Relaxed structures: La8As4PSe3

In La8As4PSe3, one La atom in 16 (next to 3 As and 3 Se) was replaced by K, Sr or Y. All runs used one cell of 32 atoms, in which the atoms and the lattice relaxed.

K substituting for La (next to 3 As and 3 Se) in La8As4PSe3 (R-3m), 1 in 16, relaxed in r2SCAN:
{"group": "R3m", "cell": {"a": 8.732, "c": 42.691}, "sites": [["As", "3a", 0, 0, 0], ["As", "3a", 0, 0, 0.4999], ["As", "9b", 0.0113, 0.5057, 0.5016], ["As", "9b", 0.1677, 0.3353, 0.3331], ["K", "3a", 0, 0, 0.1246], ["La", "3a", 0, 0, 0.3723], ["La", "3a", 0, 0, 0.6266], ["La", "3a", 0, 0, 0.8751], ["La", "9b", 0.0055, 0.5028, 0.3745], ["La", "9b", 0.0086, 0.5043, 0.874], ["La", "9b", 0.17, 0.34, 0.9589], ["La", "9b", 0.1704, 0.3409, 0.4593], ["P", "3a", 0, 0, 0.2499], ["P", "3a", 0, 0, 0.7502], ["Se", "9b", 0.0031, 0.5015, 0.2503], ["Se", "9b", 0.1723, 0.3447, 0.082]]}

K substituting for La (next to 3 As and 3 Se) in La8As4PSe3 (R-3m), 1 in 16, relaxed in PBEsol:
{"group": "R3m", "cell": {"a": 8.612, "c": 42.061}, "sites": [["As", "3a", 0, 0, 0.5], ["As", "3a", 0, 0, 0], ["As", "9b", 0.0021, 0.5011, 0.0003], ["As", "9b", 0.1722, 0.3444, 0.8318], ["K", "3a", 0, 0, 0.8754], ["La", "3a", 0, 0, 0.1246], ["La", "3a", 0, 0, 0.3738], ["La", "3a", 0, 0, 0.6275], ["La", "9b", 0.0061, 0.5031, 0.3747], ["La", "9b", 0.0069, 0.5035, 0.8742], ["La", "9b", 0.1693, 0.3385, 0.9586], ["La", "9b", 0.1705, 0.3411, 0.459], ["P", "3a", 0, 0, 0.2498], ["P", "3a", 0, 0, 0.7501], ["Se", "9b", 0.0111, 0.5055, 0.2514], ["Se", "9b", 0.1681, 0.3363, 0.083]]}

Sr substituting for La (next to 3 As and 3 Se) in La8As4PSe3 (R-3m), 1 in 16, relaxed in r2SCAN:
{"group": "R3m", "cell": {"a": 8.712, "c": 42.618}, "sites": [["As", "3a", 0, 0, 0.5], ["As", "3a", 0, 0, 0], ["As", "9b", 0.0052, 0.5026, 0.5007], ["As", "9b", 0.1669, 0.3338, 0.3332], ["La", "3a", 0, 0, 0.3729], ["La", "3a", 0, 0, 0.6266], ["La", "3a", 0, 0, 0.8743], ["La", "9b", 0.0067, 0.5034, 0.3743], ["La", "9b", 0.0069, 0.5034, 0.8744], ["La", "9b", 0.17, 0.34, 0.9588], ["La", "9b", 0.1702, 0.3405, 0.4591], ["P", "3a", 0, 0, 0.2499], ["P", "3a", 0, 0, 0.75], ["Se", "9b", 0.0011, 0.5005, 0.2501], ["Se", "9b", 0.1683, 0.3366, 0.0829], ["Sr", "3a", 0, 0, 0.1257]]}

Sr substituting for La (next to 3 As and 3 Se) in La8As4PSe3 (R-3m), 1 in 16, relaxed in PBEsol:
{"group": "R3m", "cell": {"a": 8.592, "c": 41.991}, "sites": [["As", "3a", 0, 0, 0.4999], ["As", "3a", 0, 0, 0], ["As", "9b", 0.0053, 0.5026, 0.5007], ["As", "9b", 0.1669, 0.3338, 0.3332], ["La", "3a", 0, 0, 0.3731], ["La", "3a", 0, 0, 0.6262], ["La", "3a", 0, 0, 0.8746], ["La", "9b", 0.0061, 0.5031, 0.3745], ["La", "9b", 0.0064, 0.5032, 0.8746], ["La", "9b", 0.1697, 0.3394, 0.9586], ["La", "9b", 0.17, 0.3399, 0.4589], ["P", "3a", 0, 0, 0.2499], ["P", "3a", 0, 0, 0.75], ["Se", "9b", 0.0011, 0.5006, 0.2501], ["Se", "9b", 0.1683, 0.3367, 0.0829], ["Sr", "3a", 0, 0, 0.1256]]}

Y substituting for La (next to 3 As and 3 Se) in La8As4PSe3 (R-3m), 1 in 16, relaxed in r2SCAN:
{"group": "R3m", "cell": {"a": 8.667, "c": 42.411}, "sites": [["As", "3a", 0, 0, 0.4998], ["As", "3a", 0, 0, 0], ["As", "9b", 0.0014, 0.5007, 0.0004], ["As", "9b", 0.1701, 0.3402, 0.8322], ["La", "3a", 0, 0, 0.3744], ["La", "3a", 0, 0, 0.6266], ["La", "3a", 0, 0, 0.8722], ["La", "9b", 0.0058, 0.5029, 0.3747], ["La", "9b", 0.0069, 0.5034, 0.8742], ["La", "9b", 0.1697, 0.3393, 0.4586], ["La", "9b", 0.1699, 0.3398, 0.9588], ["P", "3a", 0, 0, 0.2499], ["P", "3a", 0, 0, 0.75], ["Se", "9b", 0.0106, 0.5053, 0.7514], ["Se", "9b", 0.1674, 0.3347, 0.5829], ["Y", "3a", 0, 0, 0.1277]]}

Y substituting for La (next to 3 As and 3 Se) in La8As4PSe3 (R-3m), 1 in 16, relaxed in PBEsol:
{"group": "R3m", "cell": {"a": 8.549, "c": 41.786}, "sites": [["As", "3a", 0, 0, 0.5002], ["As", "3a", 0, 0, 0], ["As", "9b", 0.0067, 0.5034, 0.5011], ["As", "9b", 0.1674, 0.3348, 0.333], ["La", "3a", 0, 0, 0.1276], ["La", "3a", 0, 0, 0.3738], ["La", "3a", 0, 0, 0.6251], ["La", "9b", 0.0055, 0.5028, 0.8749], ["La", "9b", 0.006, 0.503, 0.3747], ["La", "9b", 0.1693, 0.3386, 0.9584], ["La", "9b", 0.1699, 0.3398, 0.459], ["P", "3a", 0, 0, 0.25], ["P", "3a", 0, 0, 0.7501], ["Se", "9b", 0.0014, 0.5007, 0.7504], ["Se", "9b", 0.1719, 0.3437, 0.582], ["Y", "3a", 0, 0, 0.8728]]}
